Tetragonal NdFe4Ni4Al4 from first principles

The starting structure is that of LuCu4Al8 (I4/mmm), with Lu replaced by Nd, the Al on one of its sites replaced by Fe, and Cu replaced by Ni.

VASP relaxed the atoms and the lattice in PBE, with PBE PAW potentials (Al, Fe_pv, Ni_pv, Nd_3), a 520 eV cutoff, Gaussian smearing of 0.1 eV and 6×6×6 k-points along the computed cell's own vectors. The spins are collinear and spin–orbit coupling is left out, so no moment has an orbital part. An atom's moment is the part within a sphere round it, so the atoms' moments needn't add up to the cell's. In a test, such moments on V to Ni lay typically 0.2 to 0.4 μB from measured ordered moments. In a test, a search of spin orders like the one below ended with antiparallel spins for three in four known antiferromagnets, and with parallel ones for seven in eight ferromagnets.

Computing times, on virtual CPUs of a shared server
Method | k-points | Work | Runs | Total CPU time
PBE (VASP) | 6×6×6 | 1 cell of 13 atoms, relaxed | 7 | 6.2 h
A total includes any relaxation, mostly from another method's geometry, and further runs for band edges, spin states, other properties or references, whose cells and meshes can differ.

The 4f electrons of Nd are frozen in the core, as in Nd³⁺, so no computed moment includes theirs. By Hund's rules the free ion has 3.27 μB, from spin and orbit together, and a crystal's field can lower that. The PBE formation energy is against the pure elements, each relaxed by the same method, and has no fitted corrections. In a test on known compounds, such values lay typically 0.05 eV per atom from measured enthalpies, and over 0.18 in one case of ten. It doesn't show whether the crystal is stable against other compounds.

The crystal is tetragonal (I4/mmm). Its 13-atom cell in extended XYZ format, in Å:
13
Lattice="-4.233 4.233 2.4799 4.233 -4.233 2.4799 4.233 4.233 -2.4799" pbc="T T T"
Al 2.944 0 0
Al 5.523 0 0
Al 0 5.523 0
Al 0 2.944 0
Fe 2.414 4.233 0
Fe 1.819 0 2.48
Fe 0 1.819 2.48
Fe 4.233 2.414 0
Ni 2.117 2.117 -1.24
Ni 2.117 2.117 1.24
Ni -2.117 2.117 1.24
Ni 2.117 -2.117 1.24
Nd 0 0 0

Spin moments in μB, without the 4f electrons of Nd, in the same order of atoms:
PBE: −0.04 −0.04 −0.04 −0.04 2.29 2.29 2.29 2.29 0.34 0.34 0.34 0.34 −0.11

Property | Method and value
Net spin moment of the 13-atom cell, without the 4f electrons of Nd | PBE gives 9.77 μB
Formation energy | PBE gives −0.258 eV/atom
Volume | PBE gives 13.67 Å³ per atom

In PBE the state given has parallel spins, and no gap or one of under 0.1 eV. Its spins started with sizes of 3 μB on Fe and 1.5 μB on Ni. The crystal was first relaxed from a start with parallel spins, and two other patterns of signs were then tried at that geometry. The first state is the one given. The nearest other had antiparallel spins that cancel, and lay 17 meV per atom of Fe above it. An order that wasn't tried may lie lower. The relaxation kept the symmetry of the atoms and their starting spins. Any distortions of under 0.02 Å were then averaged out.